Relaxed structures from a DFT study of Pd on Ga's site in Ga2O3 (C2/m)

They can include metastable forms and reference structures, such as a clean host or a free molecule. Learned potentials proposed many of the starting structures, and made any amorphous part.

A periodic cell (Ga31O48Pd, charge +1), relaxed in r2SCAN:
80
Lattice="7.5168 1.5199 -5.6385 -6.1282 7.5993 -0.0024 4.7396 7.5993 5.6432" pbc="T T T"
O 3.425 6.087 -5.298
Ga 5.308 3.034 -4.599
Ga 5.312 6.037 -4.608
O 7.217 3.04 -4.266
O 1.087 7.598 -4.265
Ga 8.222 4.557 -3.98
Ga 2.091 6.079 -3.987
Ga 2.061 9.118 -3.949
O 4.952 1.514 -3.438
O 4.942 4.556 -3.436
O 4.952 7.59 -3.444
O 2.581 3.049 -2.212
O 2.566 6.088 -2.21
O 8.708 7.595 -2.198
O 2.565 9.115 -2.196
O 2.575 12.152 -2.211
Ga 5.428 4.557 -1.665
Ga -0.673 6.074 -1.688
Ga -0.676 9.115 -1.684
Ga 5.442 7.605 -1.644
Ga 5.441 10.628 -1.644
O 0.3 4.552 -1.374
O 6.427 6.078 -1.396
O 6.436 9.117 -1.369
O 0.294 10.637 -1.37
O 6.424 12.156 -1.397
O 0.289 7.595 -1.332
Ga 2.179 1.546 -1.084
Ga 2.211 4.569 -1.052
Ga 8.339 6.075 -1.044
Ga 2.211 7.598 -1.04
Ga 8.345 9.118 -1.045
Ga 2.209 10.639 -1.044
O 4.095 4.566 -0.356
O -2.037 6.066 -0.362
O 4.098 7.601 -0.356
O -2.037 9.132 -0.359
O 4.097 10.633 -0.358
O 4.093 13.675 -0.35
O 10.22 9.118 -0.348
O 2.041 3.031 0.347
O 2.038 6.079 0.35
O 2.036 12.156 0.344
O -4.105 7.599 0.36
O 8.163 7.597 0.354
O 2.036 9.116 0.354
O 8.166 10.642 0.351
Ga 3.93 6.089 1.047
Pd -2.198 7.597 0.956
Ga 3.93 9.123 1.046
Ga -2.201 10.684 1.032
Ga 3.923 12.156 1.04
Ga 3.918 15.194 1.035
O -0.301 4.554 1.366
O 5.836 6.083 1.38
O -0.27 7.597 1.444
O 5.836 9.121 1.389
O -0.302 10.646 1.375
O 5.832 12.161 1.369
Ga 0.724 6.05 1.671
Ga 6.837 7.604 1.668
Ga 0.721 9.147 1.669
Ga 6.832 10.644 1.656
Ga 0.709 12.164 1.654
O 3.553 4.566 2.206
O 3.56 7.602 2.199
O -2.565 9.125 2.194
O 3.562 10.641 2.2
O 3.558 13.678 2.203
O 1.193 9.118 3.437
O 1.191 12.152 3.429
O 1.174 15.199 3.45
Ga 4.022 7.598 3.972
Ga 4.034 10.636 3.97
Ga -2.101 12.156 3.977
O 5.026 9.114 4.276
O -1.104 13.679 4.268
Ga 0.816 10.63 4.588
Ga 0.79 13.654 4.558
O 2.704 10.641 5.284

A periodic cell (Ga31O48Pd, charge -3), relaxed in r2SCAN:
80
Lattice="7.5168 1.5199 -5.6385 -6.1282 7.5993 -0.0024 4.7396 7.5993 5.6432" pbc="T T T"
Ga 5.382 6.029 -4.671
Ga 5.426 3.006 -4.587
O 7.335 3.039 -4.259
O 1.19 7.605 -4.275
Ga 2.176 6.083 -3.972
Ga 2.264 9.119 -3.955
Pd 4.719 9.114 -3.659
O 5.015 4.483 -3.465
O 5.073 1.504 -3.429
O 4.692 7.086 -3.3
O 2.554 3.055 -2.26
O 2.435 6.087 -2.166
O 8.777 7.593 -2.182
O 2.247 9.132 -2.083
O 2.471 12.202 -2.135
Ga 5.454 4.668 -1.704
Ga 5.402 7.706 -1.695
Ga 5.387 10.54 -1.729
Ga -0.733 6.079 -1.634
Ga -0.665 9.174 -1.629
O 0.288 4.559 -1.386
O 6.429 12.069 -1.404
O 6.44 6.18 -1.336
O 0.218 7.598 -1.267
O 0.264 10.738 -1.287
O 6.534 9.126 -1.198
Ga 2.277 1.484 -1.087
Ga 2.185 4.55 -1.07
Ga 8.342 6.12 -1.012
Ga 2.135 7.599 -0.978
Ga 8.424 9.121 -1.044
Ga 2.169 10.674 -0.981
O -2.053 9.323 -0.453
O 4.095 4.657 -0.409
O -2.065 5.86 -0.423
O 4.147 13.653 -0.371
O 4.066 7.645 -0.343
O 10.316 9.096 -0.348
O 4.084 10.636 -0.345
O -4.292 7.582 0.057
O 2.009 3.118 0.268
O 8.148 13.578 0.298
O 2.024 6.111 0.375
O 8.258 7.593 0.378
O 2.021 9.151 0.437
O 8.244 10.603 0.375
O 2.055 12.19 0.399
Ga -2.186 10.675 0.923
Ga 3.922 6.125 1.022
Ga 3.976 12.166 1.034
Ga 3.917 9.134 1.06
Ga 4.032 15.19 1.059
O 5.85 6.09 1.339
O 5.882 12.164 1.346
O -0.239 4.539 1.41
O 5.838 9.116 1.39
O -0.308 10.632 1.407
O -0.303 7.59 1.527
Ga 6.86 7.602 1.611
Ga 6.86 10.632 1.615
Ga 0.828 3.033 1.693
Ga 0.688 6.105 1.692
Ga 0.66 9.085 1.709
Ga 0.686 12.153 1.661
O 3.579 4.622 2.139
O 3.608 7.615 2.223
O 3.602 10.667 2.199
O 3.659 13.68 2.196
O -2.9 9.625 2.306
O 1.286 15.172 3.34
O 1.177 12.114 3.409
O 1.254 9.131 3.458
Ga -2.075 12.07 3.901
Ga 4.151 7.56 3.989
Ga 4.065 10.631 3.971
O 5.077 9.129 4.175
O -1.062 13.586 4.165
Ga 0.813 10.614 4.602
Ga 0.869 13.672 4.582
O 2.753 10.571 5.283

A periodic cell (Ga31O48Pd, charge -2, atomic moments summing to 1 μB), relaxed in r2SCAN:
80
Lattice="7.5168 1.5199 -5.6385 -6.1282 7.5993 -0.0024 4.7396 7.5993 5.6432" pbc="T T T"
O 3.416 6.002 -5.326
Ga 5.371 6.019 -4.668
Ga 5.358 3.009 -4.601
O 7.261 3.072 -4.259
O 1.122 7.566 -4.272
Ga 2.155 6.065 -3.981
Ga 2.075 9.117 -4.019
Pd 4.947 9.123 -3.69
O 4.974 4.485 -3.461
O 5.028 1.498 -3.442
O 4.764 7.115 -3.29
O 2.549 3.047 -2.238
O 2.469 6.08 -2.185
O 8.723 7.597 -2.193
O 2.509 9.124 -2.213
O 2.502 12.186 -2.159
Ga 5.455 4.607 -1.704
Ga 5.439 7.625 -1.651
Ga 5.422 10.603 -1.68
Ga -0.721 6.086 -1.636
Ga -0.717 9.154 -1.64
O 0.293 4.561 -1.388
O 0.304 10.674 -1.364
O 6.446 12.122 -1.372
O 6.45 6.106 -1.311
O 0.266 7.62 -1.339
O 6.484 9.119 -1.214
Ga 2.19 4.558 -1.067
Ga 2.264 1.5 -1.025
Ga 8.346 6.097 -1.021
Ga 2.177 7.605 -1.038
Ga 8.391 9.122 -1.05
Ga 2.199 10.651 -1.032
O 4.102 4.642 -0.398
O -2.042 5.887 -0.404
O 10.279 9.096 -0.357
O -2.05 9.315 -0.419
O 4.128 13.665 -0.372
O 4.078 7.634 -0.345
O 4.089 10.632 -0.342
O -4.251 7.59 0.22
O 2.018 3.112 0.293
O 2.025 6.117 0.361
O 8.219 7.59 0.375
O 2.024 9.132 0.361
O 8.209 10.611 0.355
O 2.06 12.167 0.381
Ga 3.928 6.13 1.028
Ga -2.173 10.705 0.951
Ga 3.955 12.163 1.046
Ga 3.927 9.131 1.052
Ga 3.969 15.173 1.051
O -0.254 4.538 1.399
O 5.851 6.101 1.368
O 5.839 9.11 1.405
O -0.284 10.656 1.374
O 5.862 12.154 1.353
O -0.326 7.598 1.484
Ga 6.852 10.63 1.636
Ga 0.801 3.044 1.684
Ga 0.678 6.099 1.668
Ga 6.865 7.605 1.668
Ga 0.665 9.101 1.659
Ga 0.708 12.171 1.664
O 3.586 4.639 2.163
O 3.586 7.624 2.218
O 3.59 10.648 2.201
O 3.609 13.672 2.206
O -2.81 9.612 2.325
O 1.208 9.121 3.427
O 1.175 12.141 3.42
O 1.253 15.186 3.417
Ga -2.065 12.116 3.927
Ga 4.114 7.575 3.981
Ga 4.074 10.629 3.97
O 5.075 9.117 4.228
O -1.055 13.633 4.218
Ga 0.829 10.628 4.58
Ga 0.877 13.678 4.635
O 2.736 10.572 5.265

A periodic cell (Ga31O48Pd, atomic moments summing to 1 μB), relaxed in r2SCAN:
80
Lattice="7.5168 1.5199 -5.6385 -6.1282 7.5993 -0.0024 4.7396 7.5993 5.6432" pbc="T T T"
O 3.417 6.054 -5.316
Ga 5.325 3.023 -4.614
Ga 5.307 6.036 -4.596
O 7.241 3.032 -4.272
O 1.109 7.605 -4.268
Ga 8.239 4.554 -3.976
Ga 2.111 6.084 -3.986
Ga 2.106 9.117 -3.956
O 4.964 1.51 -3.459
O 4.951 4.518 -3.442
O 4.856 7.445 -3.383
O 2.553 3.068 -2.236
O 2.535 6.089 -2.202
O 8.71 7.593 -2.201
O 2.577 9.118 -2.191
O 2.582 12.163 -2.206
Ga 5.435 4.559 -1.672
Ga -0.683 6.077 -1.683
Ga 5.424 7.576 -1.657
Ga -0.684 9.141 -1.696
Ga 5.425 10.634 -1.674
O 0.301 4.557 -1.379
O 6.44 6.068 -1.357
O 6.415 9.108 -1.396
O 0.323 10.65 -1.394
O 6.431 12.15 -1.39
O 0.279 7.61 -1.342
Ga 2.219 1.556 -1.084
Ga 2.207 4.571 -1.055
Ga 8.331 9.113 -1.057
Ga 8.345 6.078 -1.044
Ga 2.201 7.602 -1.035
Ga 2.22 10.646 -1.047
O 4.097 4.596 -0.366
O -2.036 5.978 -0.396
O 10.231 9.112 -0.364
O -2.041 9.271 -0.441
O 4.102 10.639 -0.35
O 4.107 13.682 -0.36
O 4.092 7.604 -0.342
O 2.027 3.067 0.332
O -4.099 7.601 0.338
O 8.172 7.599 0.347
O 8.166 10.625 0.335
O 2.032 6.091 0.356
O 2.038 9.126 0.356
O 2.051 12.16 0.351
Ga 3.933 6.097 1.041
Pd -2.207 7.596 0.974
Ga 3.935 9.125 1.046
Ga -2.203 10.678 1.016
Ga 3.936 12.162 1.042
Ga 3.939 15.196 1.025
O -0.299 4.544 1.383
O 5.843 6.091 1.386
O 5.845 9.119 1.372
O -0.295 10.65 1.357
O 5.839 12.172 1.358
O -0.264 7.595 1.452
Ga 6.83 10.65 1.637
Ga 0.708 12.165 1.645
Ga 0.712 6.05 1.67
Ga 6.85 7.606 1.664
Ga 0.708 9.143 1.662
O 3.572 4.583 2.196
O 3.572 7.609 2.204
O -2.623 9.219 2.214
O 3.582 10.643 2.204
O 3.576 13.687 2.193
O 1.189 9.114 3.43
O 1.184 12.139 3.414
O 1.194 15.199 3.439
Ga 4.049 7.594 3.972
Ga 4.051 10.634 3.978
Ga -2.08 12.153 3.966
O 5.051 9.112 4.265
O -1.08 13.675 4.266
Ga 0.82 10.626 4.584
Ga 0.827 13.65 4.56
O 2.713 10.614 5.281

A periodic cell (Ga31O48Pd, charge +1), relaxed in HSE06:
80
Lattice="7.5168 1.5199 -5.6385 -6.1282 7.5993 -0.0024 4.7396 7.5993 5.6432" pbc="T T T"
O 3.432 6.088 -5.289
Ga 5.311 3.029 -4.599
Ga 5.321 6.035 -4.604
O 7.225 3.036 -4.27
O 1.098 7.598 -4.267
Ga 8.218 4.553 -3.981
Ga 2.091 6.08 -3.984
Ga 2.063 9.117 -3.947
O 4.979 7.609 -3.459
O 4.969 1.512 -3.436
O 4.963 4.552 -3.437
O 2.558 3.046 -2.207
O 2.548 6.087 -2.206
O 8.683 7.594 -2.2
O 2.55 9.118 -2.193
O 2.554 12.152 -2.21
Ga 5.431 4.558 -1.665
Ga -0.668 6.082 -1.685
Ga 5.444 7.607 -1.651
Ga -0.672 9.114 -1.681
Ga 5.441 10.629 -1.652
O 0.289 4.557 -1.371
O 6.417 6.081 -1.392
O 6.428 9.119 -1.38
O 0.287 10.637 -1.371
O 6.416 12.156 -1.395
O 0.291 7.599 -1.341
Ga 2.17 1.546 -1.079
Ga 2.203 4.569 -1.05
Ga 8.331 6.074 -1.046
Ga 2.212 7.599 -1.036
Ga 8.338 9.115 -1.046
Ga 2.205 10.643 -1.041
O 4.093 4.557 -0.361
O -2.035 6.087 -0.357
O 4.1 7.6 -0.364
O -2.037 9.11 -0.354
O 10.218 9.117 -0.356
O 4.097 10.634 -0.366
O 4.09 13.675 -0.357
O 2.043 3.03 0.355
O 2.038 6.08 0.361
O -4.079 7.597 0.382
O 8.164 7.596 0.361
O 2.038 9.117 0.363
O 8.167 10.641 0.357
O 2.039 12.157 0.353
Pd -2.195 7.597 0.949
Ga 3.934 6.09 1.048
Ga 3.934 9.123 1.048
Ga -2.199 10.682 1.038
Ga 3.931 12.159 1.042
Ga 3.923 15.193 1.036
O -0.292 4.553 1.366
O 5.842 6.081 1.379
O -0.285 7.598 1.416
O 5.843 9.121 1.382
O -0.295 10.643 1.371
O 5.843 12.161 1.37
Ga 0.712 6.057 1.668
Ga 6.833 7.601 1.667
Ga 0.712 9.139 1.667
Ga 6.831 10.643 1.657
Ga 0.703 12.161 1.652
O 3.573 4.566 2.205
O 3.58 7.603 2.199
O -2.54 9.105 2.18
O 3.581 10.642 2.198
O 3.578 13.679 2.204
O 1.167 9.118 3.437
O 1.169 12.154 3.431
O 1.147 15.199 3.454
Ga 4.027 7.599 3.972
Ga 4.035 10.641 3.97
Ga -2.098 12.157 3.978
O 5.018 9.117 4.274
O -1.11 13.68 4.271
Ga 0.81 10.631 4.591
Ga 0.783 13.653 4.56
O 2.703 10.645 5.279

A periodic cell (Ga31O48Pd, net moment 1 μB), relaxed in HSE06:
80
Lattice="7.5168 1.5199 -5.6385 -6.1282 7.5993 -0.0024 4.7396 7.5993 5.6432" pbc="T T T"
O 3.421 6.055 -5.304
Ga 5.33 3.022 -4.614
Ga 5.313 6.037 -4.588
O 7.248 3.032 -4.274
O 1.118 7.605 -4.272
Ga 8.232 4.555 -3.979
Ga 2.106 6.083 -3.984
Ga 2.102 9.118 -3.957
O 4.988 1.51 -3.459
O 4.972 4.515 -3.441
O 4.881 7.445 -3.382
O 2.526 3.07 -2.236
O 2.511 6.087 -2.198
O 8.688 7.594 -2.2
O 2.557 9.118 -2.19
O 2.566 12.161 -2.207
Ga 5.44 4.56 -1.671
Ga -0.685 6.085 -1.678
Ga 5.428 7.575 -1.655
Ga -0.679 9.144 -1.694
Ga 5.432 10.633 -1.678
O 0.285 4.563 -1.375
O 6.436 6.067 -1.353
O 6.41 9.107 -1.397
O 0.319 10.651 -1.39
O 6.424 12.152 -1.389
O 0.272 7.613 -1.344
Ga 2.215 1.556 -1.088
Ga 2.196 4.57 -1.052
Ga 8.328 9.114 -1.054
Ga 8.342 6.076 -1.045
Ga 2.198 7.602 -1.035
Ga 2.218 10.646 -1.045
O -2.047 9.269 -0.453
O 4.094 4.594 -0.375
O -2.041 6.009 -0.384
O 10.232 9.113 -0.371
O 4.104 10.636 -0.362
O 4.106 13.68 -0.368
O 4.092 7.601 -0.348
O 2.029 3.065 0.341
O 8.168 10.625 0.343
O 2.031 6.092 0.365
O -4.079 7.603 0.357
O 8.176 7.599 0.356
O 2.04 9.122 0.364
O 2.055 12.16 0.358
Ga 3.935 6.096 1.04
Pd -2.205 7.596 0.973
Ga 3.937 9.121 1.044
Ga -2.196 10.672 1.01
Ga 3.94 12.16 1.042
Ga 3.946 15.195 1.026
O -0.29 4.548 1.38
O 5.85 6.087 1.382
O -0.278 7.596 1.434
O 5.85 9.117 1.367
O -0.284 10.646 1.354
O 5.845 12.17 1.356
Ga 6.826 10.648 1.635
Ga 0.705 12.162 1.644
Ga 0.704 6.059 1.67
Ga 6.845 7.603 1.66
Ga 0.704 9.134 1.661
O 3.593 4.579 2.192
O 3.591 7.607 2.205
O -2.578 9.191 2.196
O 3.598 10.64 2.201
O 3.596 13.684 2.194
O 1.166 9.117 3.432
O 1.165 12.144 3.418
O 1.171 15.198 3.439
Ga 4.055 7.598 3.974
Ga 4.05 10.638 3.977
Ga -2.077 12.154 3.963
O 5.045 9.117 4.265
O -1.087 13.676 4.265
Ga 0.815 10.629 4.589
Ga 0.818 13.653 4.565
O 2.711 10.619 5.277

A periodic cell (Ga31O48Pd, charge -1, net moment 2 μB), relaxed in HSE06:
80
Lattice="7.5168 1.5199 -5.6385 -6.1282 7.5993 -0.0024 4.7396 7.5993 5.6432" pbc="T T T"
O 3.41 6.047 -5.298
Ga 5.334 3.028 -4.605
Ga 5.33 6.061 -4.598
O 7.241 3.045 -4.257
O 1.107 7.591 -4.257
Ga 8.24 4.558 -3.971
Ga 2.109 6.079 -3.978
Ga 2.1 9.117 -3.991
O 4.992 1.511 -3.451
O 4.974 4.523 -3.442
O 4.842 7.418 -3.37
O 2.525 3.051 -2.229
O 2.506 6.076 -2.195
O 8.727 7.582 -2.172
O 2.544 9.112 -2.211
O 2.542 12.171 -2.192
Ga 5.45 4.564 -1.676
Ga -0.698 6.072 -1.673
Ga 5.43 7.582 -1.675
Ga -0.692 9.141 -1.674
Ga 5.431 10.65 -1.685
O 0.293 4.556 -1.386
O 6.415 9.117 -1.408
O 0.318 10.648 -1.385
O 6.432 12.158 -1.368
O 6.439 6.077 -1.348
O 0.266 7.605 -1.349
Ga 2.198 1.524 -1.064
Ga 2.201 4.554 -1.051
Ga 8.335 9.122 -1.063
Ga 2.223 10.641 -1.056
Ga 8.34 6.078 -1.03
Ga 2.194 7.599 -1.042
O 4.109 4.586 -0.379
O -2.057 5.92 -0.435
O 4.098 7.61 -0.362
O 10.239 9.112 -0.359
O -2.058 9.277 -0.443
O 4.109 10.643 -0.36
O 4.112 13.668 -0.363
O -4.227 7.596 0.239
O 2.016 3.071 0.334
O 2.058 6.074 0.349
O 2.064 9.141 0.346
O 8.18 7.604 0.358
O 8.169 10.62 0.355
O 2.048 12.162 0.365
Ga 3.943 6.097 1.022
Pd -2.202 7.597 1.018
Ga 3.943 9.125 1.032
Ga -2.198 10.654 1.024
Ga 3.94 12.159 1.039
Ga 3.949 15.193 1.035
O -0.268 4.565 1.398
O 5.851 6.089 1.366
O 5.85 9.116 1.354
O -0.276 10.628 1.368
O 5.844 12.163 1.366
O -0.139 7.6 1.465
Ga 6.827 10.643 1.645
Ga 0.694 12.157 1.648
Ga 0.759 6.065 1.685
Ga 6.845 7.603 1.656
Ga 0.757 9.135 1.679
O 3.59 4.593 2.178
O 3.585 7.61 2.194
O 3.587 10.643 2.197
O 3.595 13.679 2.191
O -2.681 9.297 2.26
O 1.142 12.145 3.415
O 1.193 15.198 3.415
O 1.206 9.142 3.46
Ga -2.085 12.143 3.95
Ga 4.054 7.595 3.97
Ga 4.035 10.645 3.975
O 5.025 9.127 4.225
O -1.104 13.663 4.228
Ga 0.816 10.647 4.604
Ga 0.811 13.672 4.58
O 2.715 10.616 5.29

A periodic cell (Ga31O48Pd, charge -3), relaxed in HSE06:
80
Lattice="7.5168 1.5199 -5.6385 -6.1282 7.5993 -0.0024 4.7396 7.5993 5.6432" pbc="T T T"
Ga 5.382 6.037 -4.67
Ga 5.428 3.011 -4.589
O 7.34 3.041 -4.26
O 1.193 7.604 -4.275
Ga 2.165 6.08 -3.97
Ga 2.254 9.119 -3.961
Pd 4.712 9.114 -3.646
O 5.037 4.486 -3.464
O 5.087 1.508 -3.435
O 4.713 7.098 -3.3
O 2.533 3.055 -2.255
O 2.425 6.081 -2.165
O 8.76 7.597 -2.177
O 2.248 9.129 -2.09
O 2.46 12.2 -2.139
Ga 5.455 4.664 -1.701
Ga 5.404 7.693 -1.692
Ga 5.39 10.55 -1.724
Ga -0.729 6.078 -1.64
Ga -0.664 9.175 -1.634
O 0.282 4.559 -1.387
O 6.425 12.075 -1.396
O 6.438 6.172 -1.33
O 0.211 7.599 -1.275
O 0.261 10.734 -1.295
O 6.52 9.125 -1.21
Ga 2.27 1.484 -1.082
Ga 2.18 4.549 -1.065
Ga 8.34 6.117 -1.016
Ga 2.131 7.599 -0.987
Ga 8.411 9.124 -1.04
Ga 2.164 10.669 -0.991
O -2.056 9.335 -0.467
O 4.095 4.653 -0.411
O -2.065 5.853 -0.44
O 10.309 9.098 -0.353
O 4.08 10.633 -0.35
O 4.145 13.652 -0.377
O 4.066 7.642 -0.347
O -4.3 7.584 0.06
O 2.009 3.122 0.281
O 8.145 13.575 0.313
O 2.031 6.12 0.38
O 8.256 7.59 0.382
O 2.029 9.15 0.439
O 8.24 10.605 0.385
O 2.056 12.183 0.4
Ga -2.185 10.669 0.93
Ga 3.932 6.122 1.022
Ga 3.98 12.165 1.03
Ga 3.924 9.13 1.057
Ga 4.034 15.191 1.06
O 5.862 6.088 1.342
O 5.885 12.159 1.349
O -0.235 4.546 1.407
O 5.848 9.11 1.384
O -0.3 10.631 1.401
O -0.275 7.594 1.527
Ga 6.864 7.6 1.615
Ga 6.856 10.629 1.62
Ga 0.815 3.039 1.691
Ga 0.694 6.105 1.693
Ga 0.669 9.092 1.71
Ga 0.686 12.15 1.66
O 3.601 4.623 2.142
O 3.621 7.614 2.221
O 3.617 10.665 2.194
O 3.672 13.679 2.191
O -2.874 9.612 2.309
O 1.269 15.173 3.346
O 1.155 12.116 3.411
O 1.237 9.134 3.465
Ga -2.071 12.073 3.905
Ga 4.146 7.561 3.989
Ga 4.067 10.632 3.967
O 5.067 9.126 4.177
O -1.071 13.591 4.171
Ga 0.809 10.619 4.608
Ga 0.864 13.672 4.589
O 2.755 10.577 5.276

A periodic cell (Ga31O48Pd, charge -2, net moment 1 μB), relaxed in HSE06:
80
Lattice="7.5168 1.5199 -5.6385 -6.1282 7.5993 -0.0024 4.7396 7.5993 5.6432" pbc="T T T"
O 3.407 6.012 -5.302
Ga 5.369 6.032 -4.655
Ga 5.348 3.01 -4.6
O 7.257 3.062 -4.262
O 1.112 7.567 -4.268
Ga 8.285 4.563 -3.96
Ga 2.127 6.061 -3.976
Ga 2.067 9.112 -4.011
O 4.999 4.478 -3.456
O 5.035 1.497 -3.442
O 4.804 7.128 -3.275
O 2.519 3.05 -2.232
O 2.457 6.074 -2.184
O 8.709 7.591 -2.177
O 2.503 9.111 -2.212
O 2.496 12.178 -2.168
Ga 5.46 4.584 -1.697
Ga 5.43 10.644 -1.673
Ga -0.722 6.075 -1.638
Ga 5.443 7.588 -1.64
Ga -0.714 9.144 -1.641
O 0.289 4.558 -1.383
O 0.31 10.656 -1.368
O 6.454 6.081 -1.3
O 0.252 7.608 -1.34
O 6.447 9.12 -1.295
O 6.443 12.149 -1.347
Ga 2.188 4.549 -1.056
Ga 8.367 9.127 -1.057
Ga 2.252 1.499 -1.018
Ga 8.349 6.088 -1.02
Ga 2.171 7.598 -1.036
Ga 2.204 10.642 -1.043
O 4.107 4.636 -0.401
O -2.058 5.859 -0.431
O 10.262 9.103 -0.365
O -2.062 9.345 -0.445
O 4.097 10.63 -0.352
O 4.122 13.659 -0.377
O 4.087 7.625 -0.35
O -4.26 7.593 0.231
O 2.013 3.11 0.317
O 2.04 6.113 0.363
O 8.207 7.593 0.38
O 2.042 9.136 0.358
O 8.19 10.605 0.365
O 2.063 12.161 0.383
Ga 3.936 6.126 1.028
Ga 3.935 9.127 1.043
Ga -2.168 10.697 0.957
Ga 3.948 12.158 1.047
Ga 3.958 15.176 1.051
O -0.247 4.555 1.399
O 5.861 6.105 1.368
O 5.851 9.108 1.38
O -0.268 10.651 1.366
O 5.851 12.148 1.36
O -0.243 7.606 1.486
Ga 6.84 10.63 1.647
Ga 0.709 6.1 1.676
Ga 6.862 7.605 1.673
Ga 0.7 9.116 1.668
Ga 0.703 12.172 1.659
Pd -2.492 7.603 1.841
O 3.611 4.647 2.165
O 3.597 7.627 2.212
O 3.601 10.641 2.201
O 3.616 13.669 2.202
O -2.752 9.601 2.337
O 1.19 9.139 3.447
O 1.141 12.148 3.42
O 1.234 15.195 3.422
Ga -2.062 12.136 3.929
Ga 4.1 7.587 3.981
Ga 4.065 10.633 3.977
O 5.058 9.124 4.231
O -1.074 13.651 4.229
Ga 0.824 10.649 4.595
Ga 0.862 13.69 4.637
O 2.727 10.582 5.27

A periodic cell (Ga31O48Pd, charge +1), relaxed in DD-RSH-CAM:
80
Lattice="7.5168 1.5199 -5.6385 -6.1282 7.5993 -0.0024 4.7396 7.5993 5.6432" pbc="T T T"
O 3.437 6.089 -5.279
Ga 5.319 3.029 -4.604
Ga 5.326 6.034 -4.615
O 7.234 3.034 -4.28
O 1.107 7.6 -4.278
Ga 8.212 4.553 -3.98
Ga 2.086 6.081 -3.984
Ga 2.061 9.117 -3.944
O 5.024 7.604 -3.462
O 5.01 1.513 -3.441
O 5.004 4.554 -3.443
O 2.519 3.045 -2.204
O 2.509 6.086 -2.201
O 8.641 7.596 -2.196
O 2.51 9.119 -2.184
O 2.512 12.153 -2.204
Ga 5.435 4.558 -1.665
Ga -0.661 6.082 -1.685
Ga -0.665 9.114 -1.68
Ga 5.448 7.609 -1.649
Ga 5.446 10.626 -1.649
O 0.283 4.558 -1.362
O 6.408 6.081 -1.383
O 6.423 9.118 -1.369
O 0.28 10.638 -1.361
O 6.408 12.155 -1.386
O 0.286 7.599 -1.339
Ga 2.164 1.546 -1.074
Ga 2.198 4.569 -1.045
Ga 8.324 6.075 -1.04
Ga 2.205 7.6 -1.029
Ga 8.332 9.115 -1.038
Ga 2.198 10.643 -1.033
O 4.086 4.556 -0.373
O -2.039 6.097 -0.369
O 4.092 7.599 -0.375
O -2.041 9.101 -0.366
O 10.212 9.119 -0.367
O 4.09 10.635 -0.377
O 4.083 13.677 -0.369
O 2.049 3.028 0.366
O 2.044 6.08 0.373
O -4.079 7.598 0.391
O 8.171 7.597 0.374
O 2.043 9.116 0.378
O 8.175 10.643 0.37
O 2.044 12.157 0.365
Ga 3.939 6.089 1.044
Pd -2.196 7.598 0.958
Ga 3.939 9.123 1.043
Ga -2.192 10.682 1.029
Ga 3.938 12.16 1.036
Ga 3.931 15.194 1.03
O -0.287 4.55 1.356
O 5.848 6.081 1.369
O -0.273 7.596 1.395
O 5.85 9.121 1.371
O -0.29 10.645 1.361
O 5.85 12.162 1.36
Ga 0.705 6.053 1.668
Ga 6.825 7.601 1.666
Ga 0.703 9.14 1.667
Ga 6.825 10.642 1.656
Ga 0.697 12.161 1.653
O 3.613 4.564 2.202
O 3.62 7.602 2.195
O -2.495 9.11 2.177
O 3.622 10.643 2.193
O 3.619 13.68 2.198
O 1.127 9.116 3.441
O 1.129 12.153 3.436
O 1.105 15.199 3.458
Ga 4.033 7.6 3.973
Ga 4.041 10.641 3.969
Ga -2.093 12.157 3.979
O 5.012 9.118 4.282
O -1.117 13.68 4.279
Ga 0.803 10.629 4.596
Ga 0.775 13.653 4.567
O 2.697 10.646 5.264

A periodic cell (Ga31O48Pd, net moment 1 μB), relaxed in DD-RSH-CAM:
80
Lattice="7.5168 1.5199 -5.6385 -6.1282 7.5993 -0.0024 4.7396 7.5993 5.6432" pbc="T T T"
O 3.428 6.055 -5.292
Ga 5.337 3.022 -4.62
Ga 5.32 6.038 -4.593
O 7.256 3.033 -4.283
O 1.126 7.604 -4.283
Ga 8.226 4.555 -3.98
Ga 2.1 6.082 -3.985
Ga 2.095 9.118 -3.958
O 5.029 1.511 -3.464
O 5.012 4.515 -3.446
O 4.929 7.446 -3.383
O 2.488 3.071 -2.232
O 2.475 6.087 -2.195
O 8.647 7.595 -2.196
O 2.517 9.118 -2.186
O 2.528 12.16 -2.203
Ga 5.445 4.56 -1.67
Ga -0.681 6.085 -1.676
Ga -0.675 9.144 -1.692
Ga 5.437 10.633 -1.675
Ga 5.433 7.573 -1.65
O 0.278 4.563 -1.366
O 6.404 9.107 -1.389
O 0.311 10.651 -1.38
O 6.416 12.152 -1.378
O 6.43 6.066 -1.342
O 0.266 7.613 -1.338
Ga 2.209 1.558 -1.083
Ga 2.188 4.571 -1.046
Ga 8.335 6.076 -1.04
Ga 2.192 7.601 -1.029
Ga 8.321 9.114 -1.047
Ga 2.209 10.646 -1.039
O -2.054 9.268 -0.466
O 4.087 4.594 -0.386
O -2.049 6.016 -0.392
O 4.085 7.6 -0.356
O 10.226 9.114 -0.381
O 4.096 10.635 -0.373
O 4.1 13.681 -0.379
O 2.035 3.066 0.351
O 2.036 6.093 0.376
O -4.069 7.605 0.373
O 8.183 7.599 0.367
O 2.045 9.121 0.376
O 8.174 10.626 0.354
O 2.062 12.16 0.369
Ga 3.941 6.094 1.034
Pd -2.196 7.595 0.966
Ga 3.943 9.12 1.038
Ga -2.189 10.67 1.001
Ga 3.947 12.16 1.035
Ga 3.952 15.195 1.02
O -0.278 10.647 1.345
O 5.851 12.169 1.347
O -0.282 4.547 1.369
O 5.856 6.087 1.372
O -0.276 7.596 1.418
O 5.856 9.117 1.358
Ga 6.821 10.647 1.634
Ga 0.701 12.162 1.643
Ga 0.697 6.059 1.668
Ga 6.839 7.602 1.658
Ga 0.697 9.134 1.66
O 3.632 4.577 2.187
O 3.629 7.606 2.202
O -2.531 9.186 2.19
O 3.636 10.64 2.197
O 3.635 13.684 2.19
O 1.125 9.116 3.436
O 1.126 12.145 3.423
O 1.132 15.199 3.442
Ga 4.061 7.599 3.975
Ga 4.055 10.638 3.978
Ga -2.072 12.155 3.964
O 5.039 9.119 4.273
O -1.092 13.676 4.273
Ga 0.807 10.63 4.595
Ga 0.812 13.653 4.571
O 2.704 10.62 5.266
